Relaxed structures: Si8Ge5Sn3

In Si8Ge5Sn3, one Si atom in 24 (site 5 of 8) was replaced by Mn or Ga. All runs used one cell of 48 atoms, in which the atoms and the lattice relaxed.

Si8Ge5Sn3 (P3m1), relaxed in r2SCAN:
{"group": "P3m1", "cell": {"a": 4.031, "c": 26.651}, "sites": [["Ge", "1a", 0, 0, 0.1899], ["Ge", "1a", 0, 0, 0.8077], ["Ge", "1b", "1/3", "2/3", 0.3284], ["Ge", "1b", "1/3", "2/3", 0.8384], ["Ge", "1c", "2/3", "1/3", 0.6697], ["Si", "1a", 0, 0, 0.0448], ["Si", "1a", 0, 0, 0.5524], ["Si", "1a", 0, 0, 0.9564], ["Si", "1b", "1/3", "2/3", 0.4178], ["Si", "1b", "1/3", "2/3", 0.9296], ["Si", "1c", "2/3", "1/3", 0.0718], ["Si", "1c", "2/3", "1/3", 0.1611], ["Si", "1c", "2/3", "1/3", 0.5794], ["Sn", "1a", 0, 0, 0.2888], ["Sn", "1a", 0, 0, 0.455], ["Sn", "1a", 0, 0, 0.7089]]}

Si8Ge5Sn3 (P3m1), relaxed in PBEsol:
{"group": "P3m1", "cell": {"a": 4.019, "c": 26.582}, "sites": [["Ge", "1a", 0, 0, 0.1888], ["Ge", "1a", 0, 0, 0.8088], ["Ge", "1b", "1/3", "2/3", 0.328], ["Ge", "1b", "1/3", "2/3", 0.8395], ["Ge", "1c", "2/3", "1/3", 0.6694], ["Si", "1a", 0, 0, 0.045], ["Si", "1a", 0, 0, 0.5523], ["Si", "1a", 0, 0, 0.9566], ["Si", "1b", "1/3", "2/3", 0.4175], ["Si", "1b", "1/3", "2/3", 0.9308], ["Si", "1c", "2/3", "1/3", 0.0711], ["Si", "1c", "2/3", "1/3", 0.1605], ["Si", "1c", "2/3", "1/3", 0.579], ["Sn", "1a", 0, 0, 0.2878], ["Sn", "1a", 0, 0, 0.4548], ["Sn", "1a", 0, 0, 0.7101]]}

Si8Ge5Sn3 (P3m1), relaxed in r2SCAN+rVV10:
{"group": "P3m1", "cell": {"a": 4.016, "c": 26.592}, "sites": [["Ge", "1a", 0, 0, 0.1899], ["Ge", "1a", 0, 0, 0.8075], ["Ge", "1b", "1/3", "2/3", 0.3284], ["Ge", "1b", "1/3", "2/3", 0.8385], ["Ge", "1c", "2/3", "1/3", 0.6696], ["Si", "1a", 0, 0, 0.0449], ["Si", "1a", 0, 0, 0.5524], ["Si", "1a", 0, 0, 0.9564], ["Si", "1b", "1/3", "2/3", 0.4177], ["Si", "1b", "1/3", "2/3", 0.9296], ["Si", "1c", "2/3", "1/3", 0.0719], ["Si", "1c", "2/3", "1/3", 0.1612], ["Si", "1c", "2/3", "1/3", 0.5794], ["Sn", "1a", 0, 0, 0.2887], ["Sn", "1a", 0, 0, 0.455], ["Sn", "1a", 0, 0, 0.709]]}

Si8Ge5Sn3 (P3m1), relaxed in PBEsol0:
{"group": "P3m1", "cell": {"a": 4.002, "c": 26.444}, "sites": [["Ge", "1a", 0, 0, 0.1934], ["Ge", "1a", 0, 0, 0.8086], ["Ge", "1b", "1/3", "2/3", 0.1626], ["Ge", "1b", "1/3", "2/3", 0.6716], ["Ge", "1c", "2/3", "1/3", 0.3305], ["Si", "1a", 0, 0, 0.0439], ["Si", "1a", 0, 0, 0.448], ["Si", "1a", 0, 0, 0.9551], ["Si", "1b", "1/3", "2/3", 0.0713], ["Si", "1b", "1/3", "2/3", 0.5817], ["Si", "1c", "2/3", "1/3", 0.421], ["Si", "1c", "2/3", "1/3", 0.8377], ["Si", "1c", "2/3", "1/3", 0.9274], ["Sn", "1a", 0, 0, 0.2919], ["Sn", "1a", 0, 0, 0.5453], ["Sn", "1a", 0, 0, 0.7099]]}

Mn substituting for Si (site 5 of 8) in Si8Ge5Sn3 (P3m1), 1 in 24, spin-polarized, relaxed in r2SCAN:
{"group": "P31m", "cell": {"a": 7.001, "c": 26.596}, "sites": [["Ge", "1a", 0, 0, 0.1895], ["Ge", "1a", 0, 0, 0.8099], ["Ge", "2b", "1/3", "2/3", 0.1889], ["Ge", "2b", "1/3", "2/3", 0.8092], ["Ge", "3c", 0, 0.3328, 0.67], ["Ge", "3c", 0, 0.6654, 0.8411], ["Ge", "3c", 0, 0.6664, 0.328], ["Mn", "1a", 0, 0, 0.9492], ["Si", "1a", 0, 0, 0.0417], ["Si", "1a", 0, 0, 0.5524], ["Si", "2b", "1/3", "2/3", 0.044], ["Si", "2b", "1/3", "2/3", 0.5525], ["Si", "2b", "1/3", "2/3", 0.9557], ["Si", "3c", 0, 0.3322, 0.1601], ["Si", "3c", 0, 0.3323, 0.0703], ["Si", "3c", 0, 0.3332, 0.5794], ["Si", "3c", 0, 0.6528, 0.9324], ["Si", "3c", 0, 0.6665, 0.4176], ["Sn", "1a", 0, 0, 0.2885], ["Sn", "1a", 0, 0, 0.4546], ["Sn", "1a", 0, 0, 0.7107], ["Sn", "2b", "1/3", "2/3", 0.2882], ["Sn", "2b", "1/3", "2/3", 0.4547], ["Sn", "2b", "1/3", "2/3", 0.7101]]}

Mn substituting for Si (site 5 of 8) in Si8Ge5Sn3 (P3m1), 1 in 24, spin-polarized, relaxed in PBEsol:
{"group": "P31m", "cell": {"a": 6.981, "c": 26.423}, "sites": [["Ge", "1a", 0, 0, 0.1888], ["Ge", "1a", 0, 0, 0.8105], ["Ge", "2b", "1/3", "2/3", 0.1869], ["Ge", "2b", "1/3", "2/3", 0.8117], ["Ge", "3c", 0, 0.3341, 0.6709], ["Ge", "3c", 0, 0.6655, 0.3274], ["Ge", "3c", 0, 0.6684, 0.8433], ["Mn", "1a", 0, 0, 0.9439], ["Si", "1a", 0, 0, 0.0348], ["Si", "1a", 0, 0, 0.553], ["Si", "2b", "1/3", "2/3", 0.0445], ["Si", "2b", "1/3", "2/3", 0.553], ["Si", "2b", "1/3", "2/3", 0.9562], ["Si", "3c", 0, 0.3286, 0.0684], ["Si", "3c", 0, 0.3302, 0.1585], ["Si", "3c", 0, 0.3336, 0.5798], ["Si", "3c", 0, 0.659, 0.9352], ["Si", "3c", 0, 0.6662, 0.4175], ["Sn", "1a", 0, 0, 0.288], ["Sn", "1a", 0, 0, 0.4547], ["Sn", "1a", 0, 0, 0.7112], ["Sn", "2b", "1/3", "2/3", 0.2867], ["Sn", "2b", "1/3", "2/3", 0.455], ["Sn", "2b", "1/3", "2/3", 0.7121]]}

Mn substituting for Si (site 5 of 8) in Si8Ge5Sn3 (P3m1), 1 in 24, spin-polarized, relaxed in r2SCAN+rVV10:
{"group": "P31m", "cell": {"a": 6.98, "c": 26.519}, "sites": [["Ge", "1a", 0, 0, 0.1895], ["Ge", "1a", 0, 0, 0.8098], ["Ge", "2b", "1/3", "2/3", 0.1888], ["Ge", "2b", "1/3", "2/3", 0.8093], ["Ge", "3c", 0, 0.3329, 0.6701], ["Ge", "3c", 0, 0.6657, 0.8411], ["Ge", "3c", 0, 0.6663, 0.3279], ["Mn", "1a", 0, 0, 0.9486], ["Si", "1a", 0, 0, 0.0411], ["Si", "1a", 0, 0, 0.5525], ["Si", "2b", "1/3", "2/3", 0.0441], ["Si", "2b", "1/3", "2/3", 0.5526], ["Si", "2b", "1/3", "2/3", 0.9557], ["Si", "3c", 0, 0.3319, 0.0702], ["Si", "3c", 0, 0.332, 0.1601], ["Si", "3c", 0, 0.3332, 0.5795], ["Si", "3c", 0, 0.6531, 0.9325], ["Si", "3c", 0, 0.6664, 0.4176], ["Sn", "1a", 0, 0, 0.2885], ["Sn", "1a", 0, 0, 0.4546], ["Sn", "1a", 0, 0, 0.7108], ["Sn", "2b", "1/3", "2/3", 0.288], ["Sn", "2b", "1/3", "2/3", 0.4548], ["Sn", "2b", "1/3", "2/3", 0.7104]]}

Mn substituting for Si (site 5 of 8) in Si8Ge5Sn3 (P3m1), 1 in 24, spin-polarized, relaxed in HSE06:
{"group": "P31m", "cell": {"a": 7.009, "c": 26.586}, "sites": [["Ge", "1a", 0, 0, 0.19], ["Ge", "1a", 0, 0, 0.8097], ["Ge", "2b", "1/3", "2/3", 0.1895], ["Ge", "2b", "1/3", "2/3", 0.8082], ["Ge", "3c", 0, 0.3323, 0.6699], ["Ge", "3c", 0, 0.6639, 0.8406], ["Ge", "3c", 0, 0.6664, 0.3282], ["Mn", "1a", 0, 0, 0.9486], ["Si", "1a", 0, 0, 0.0435], ["Si", "1a", 0, 0, 0.5522], ["Si", "2b", "1/3", "2/3", 0.044], ["Si", "2b", "1/3", "2/3", 0.5525], ["Si", "2b", "1/3", "2/3", 0.9556], ["Si", "3c", 0, 0.3325, 0.1605], ["Si", "3c", 0, 0.333, 0.5792], ["Si", "3c", 0, 0.3334, 0.0707], ["Si", "3c", 0, 0.6469, 0.9318], ["Si", "3c", 0, 0.6664, 0.4181], ["Sn", "1a", 0, 0, 0.2891], ["Sn", "1a", 0, 0, 0.4545], ["Sn", "1a", 0, 0, 0.7105], ["Sn", "2b", "1/3", "2/3", 0.2887], ["Sn", "2b", "1/3", "2/3", 0.4547], ["Sn", "2b", "1/3", "2/3", 0.7094]]}

Ga substituting for Si (site 5 of 8) in Si8Ge5Sn3 (P3m1), 1 in 24, relaxed in r2SCAN:
{"group": "P31m", "cell": {"a": 6.971, "c": 26.782}, "sites": [["Ga", "1a", 0, 0, 0.9557], ["Ge", "1a", 0, 0, 0.1895], ["Ge", "1a", 0, 0, 0.8092], ["Ge", "2b", "1/3", "2/3", 0.1904], ["Ge", "2b", "1/3", "2/3", 0.8071], ["Ge", "3c", 0, 0.3319, 0.6688], ["Ge", "3c", 0, 0.6633, 0.8392], ["Ge", "3c", 0, 0.6673, 0.3289], ["Si", "1a", 0, 0, 0.0455], ["Si", "1a", 0, 0, 0.552], ["Si", "2b", "1/3", "2/3", 0.0442], ["Si", "2b", "1/3", "2/3", 0.5521], ["Si", "2b", "1/3", "2/3", 0.9555], ["Si", "3c", 0, 0.3327, 0.0722], ["Si", "3c", 0, 0.3329, 0.579], ["Si", "3c", 0, 0.3349, 0.1612], ["Si", "3c", 0, 0.6611, 0.9297], ["Si", "3c", 0, 0.6668, 0.4177], ["Sn", "1a", 0, 0, 0.2881], ["Sn", "1a", 0, 0, 0.4551], ["Sn", "1a", 0, 0, 0.7105], ["Sn", "2b", "1/3", "2/3", 0.2887], ["Sn", "2b", "1/3", "2/3", 0.4551], ["Sn", "2b", "1/3", "2/3", 0.709]]}

Ga substituting for Si (site 5 of 8) in Si8Ge5Sn3 (P3m1), 1 in 24, relaxed in PBEsol:
{"group": "P31m", "cell": {"a": 6.955, "c": 26.713}, "sites": [["Ga", "1a", 0, 0, 0.9555], ["Ge", "1a", 0, 0, 0.1888], ["Ge", "1a", 0, 0, 0.8097], ["Ge", "2b", "1/3", "2/3", 0.1899], ["Ge", "2b", "1/3", "2/3", 0.8073], ["Ge", "3c", 0, 0.3316, 0.6688], ["Ge", "3c", 0, 0.6632, 0.8396], ["Ge", "3c", 0, 0.6675, 0.3288], ["Si", "1a", 0, 0, 0.0454], ["Si", "1a", 0, 0, 0.5521], ["Si", "2b", "1/3", "2/3", 0.0442], ["Si", "2b", "1/3", "2/3", 0.5523], ["Si", "2b", "1/3", "2/3", 0.9555], ["Si", "3c", 0, 0.3328, 0.0718], ["Si", "3c", 0, 0.3328, 0.5789], ["Si", "3c", 0, 0.335, 0.1608], ["Si", "3c", 0, 0.6612, 0.9303], ["Si", "3c", 0, 0.6668, 0.4177], ["Sn", "1a", 0, 0, 0.2874], ["Sn", "1a", 0, 0, 0.4553], ["Sn", "1a", 0, 0, 0.7111], ["Sn", "2b", "1/3", "2/3", 0.2883], ["Sn", "2b", "1/3", "2/3", 0.4553], ["Sn", "2b", "1/3", "2/3", 0.7093]]}

Ga substituting for Si (site 5 of 8) in Si8Ge5Sn3 (P3m1), 1 in 24, relaxed in r2SCAN+rVV10:
{"group": "P31m", "cell": {"a": 6.949, "c": 26.717}, "sites": [["Ga", "1a", 0, 0, 0.9557], ["Ge", "1a", 0, 0, 0.1895], ["Ge", "1a", 0, 0, 0.8092], ["Ge", "2b", "1/3", "2/3", 0.1905], ["Ge", "2b", "1/3", "2/3", 0.807], ["Ge", "3c", 0, 0.3318, 0.6688], ["Ge", "3c", 0, 0.6633, 0.8391], ["Ge", "3c", 0, 0.6673, 0.3289], ["Si", "1a", 0, 0, 0.0454], ["Si", "1a", 0, 0, 0.552], ["Si", "2b", "1/3", "2/3", 0.0442], ["Si", "2b", "1/3", "2/3", 0.5522], ["Si", "2b", "1/3", "2/3", 0.9555], ["Si", "3c", 0, 0.3327, 0.0722], ["Si", "3c", 0, 0.3329, 0.5791], ["Si", "3c", 0, 0.3349, 0.1612], ["Si", "3c", 0, 0.6613, 0.9297], ["Si", "3c", 0, 0.6668, 0.4176], ["Sn", "1a", 0, 0, 0.288], ["Sn", "1a", 0, 0, 0.4551], ["Sn", "1a", 0, 0, 0.7107], ["Sn", "2b", "1/3", "2/3", 0.2887], ["Sn", "2b", "1/3", "2/3", 0.4552], ["Sn", "2b", "1/3", "2/3", 0.7091]]}

Ga substituting for Si (site 5 of 8) in Si8Ge5Sn3 (P3m1), 1 in 24, relaxed in HSE06:
{"group": "P31m", "cell": {"a": 6.971, "c": 26.778}, "sites": [["Ga", "1a", 0, 0, 0.9557], ["Ge", "1a", 0, 0, 0.1893], ["Ge", "1a", 0, 0, 0.8094], ["Ge", "2b", "1/3", "2/3", 0.1904], ["Ge", "2b", "1/3", "2/3", 0.807], ["Ge", "3c", 0, 0.3317, 0.6687], ["Ge", "3c", 0, 0.663, 0.8393], ["Ge", "3c", 0, 0.6674, 0.3289], ["Si", "1a", 0, 0, 0.0457], ["Si", "1a", 0, 0, 0.5519], ["Si", "2b", "1/3", "2/3", 0.0443], ["Si", "2b", "1/3", "2/3", 0.5521], ["Si", "2b", "1/3", "2/3", 0.9556], ["Si", "3c", 0, 0.3328, 0.5788], ["Si", "3c", 0, 0.3329, 0.0722], ["Si", "3c", 0, 0.335, 0.1611], ["Si", "3c", 0, 0.6601, 0.9298], ["Si", "3c", 0, 0.6668, 0.4179], ["Sn", "1a", 0, 0, 0.288], ["Sn", "1a", 0, 0, 0.455], ["Sn", "1a", 0, 0, 0.7106], ["Sn", "2b", "1/3", "2/3", 0.2888], ["Sn", "2b", "1/3", "2/3", 0.4551], ["Sn", "2b", "1/3", "2/3", 0.7089]]}
